Relaxed structures: Mn2FeCoC4

In Mn2FeCoC4, a fraction x of the Fe atoms was replaced by Al. Every composition used one cell of 16 atoms with 2 of these sites, and the atoms and the lattice relaxed.

Mn2FeCoC4 (C2), spin-polarized, relaxed in PBEsol:
{"group": "C2", "cell": {"a": 5.98, "b": 8.463, "c": 4.232, "beta": 134.96}, "sites": [["C", "4c", 0.2477, 0.6259, 0.9957], ["C", "4c", 0.248, 0.8743, 0.5001], ["Co", "2a", 0, 0.9999, 0], ["Fe", "2b", 0, 0.7499, 0.5], ["Mn", "2a", 0, 0.4999, 0], ["Mn", "2b", 0, 0.2498, 0.5]]}

Mn2FeCoC4 (C2), spin-polarized, relaxed in r2SCAN (doubtful):
{"group": "C2", "cell": {"a": 6.055, "b": 8.707, "c": 4.282, "beta": 134.94}, "sites": [["C", "4c", 0.2369, 0.8753, 0.4909], ["C", "4c", 0.246, 0.6249, 0.9829], ["Co", "2a", 0, 0.9999, 0], ["Fe", "2b", 0, 0.75, 0.5], ["Mn", "2a", 0, 0.4999, 0], ["Mn", "2b", 0, 0.2499, 0.5]]}

Mn2FeCoC4 (C2), spin-polarized, relaxed in HSE06 (doubtful):
{"group": "C2", "cell": {"a": 6.113, "b": 8.782, "c": 4.326, "beta": 134.94}, "sites": [["C", "4c", 0.2289, 0.8741, 0.4837], ["C", "4c", 0.2452, 0.6261, 0.9739], ["Co", "2a", 0, 0.9998, 0], ["Fe", "2b", 0, 0.75, 0.5], ["Mn", "2a", 0, 0.4999, 0], ["Mn", "2b", 0, 0.2498, 0.5]]}

Mn4AlFeCo2C8 (C2), spin-polarized, relaxed in r2SCAN (doubtful):
{"group": "C2", "cell": {"a": 6.153, "b": 8.661, "c": 6.158, "beta": 90.04}, "sites": [["Al", "2a", 0, 0.9945, 0], ["C", "4c", 0.0023, 0.1309, 0.2582], ["C", "4c", 0.0026, 0.6275, 0.745], ["C", "4c", 0.2417, 0.3588, 0.0031], ["C", "4c", 0.244, 0.383, 0.4972], ["Co", "4c", 0.2487, 0.2503, 0.262], ["Fe", "2b", 0, 0.505, 0.5], ["Mn", "2a", 0, 0.4913, 0], ["Mn", "2b", 0, 0.0066, 0.5], ["Mn", "4c", 0.2458, 0.2508, 0.7422]]}

Mn4AlFeCo2C8 (C2), spin-polarized, relaxed in HSE06 (doubtful):
{"group": "C2", "cell": {"a": 6.218, "b": 8.799, "c": 6.28, "beta": 90.47}, "sites": [["Al", "2b", 0, 0.5072, 0.5], ["C", "4c", 0.0053, 0.3723, 0.2452], ["C", "4c", 0.0058, 0.8728, 0.7634], ["C", "4c", 0.2418, 0.1095, 0.0074], ["C", "4c", 0.2463, 0.1471, 0.4972], ["Co", "4c", 0.249, 0.2497, 0.2372], ["Fe", "2a", 0, 0.9915, 0], ["Mn", "2a", 0, 0.4918, 0], ["Mn", "2b", 0, 0.0088, 0.5], ["Mn", "4c", 0.2457, 0.249, 0.7627]]}

Mn2AlCoC4 (C2), spin-polarized, relaxed in PBEsol:
{"group": "C2", "cell": {"a": 6.16, "b": 8.575, "c": 4.354, "beta": 134.97}, "sites": [["Al", "2b", 0, 0.2501, 0.5], ["C", "4c", 0.2298, 0.6165, 0.9625], ["C", "4c", 0.2327, 0.8835, 0.5033], ["Co", "2a", 0, 0, 0], ["Mn", "2a", 0, 0.5001, 0], ["Mn", "2b", 0, 0.7499, 0.5]]}

Mn2AlCoC4 (C2), spin-polarized, relaxed in r2SCAN (doubtful):
{"group": "C2", "cell": {"a": 6.237, "b": 8.718, "c": 4.41, "beta": 134.98}, "sites": [["Al", "2b", 0, 0.25, 0.5], ["C", "4c", 0.2389, 0.8839, 0.499], ["C", "4c", 0.24, 0.6162, 0.9787], ["Co", "2a", 0, 0.9999, 0], ["Mn", "2a", 0, 0.5, 0], ["Mn", "2b", 0, 0.75, 0.5]]}
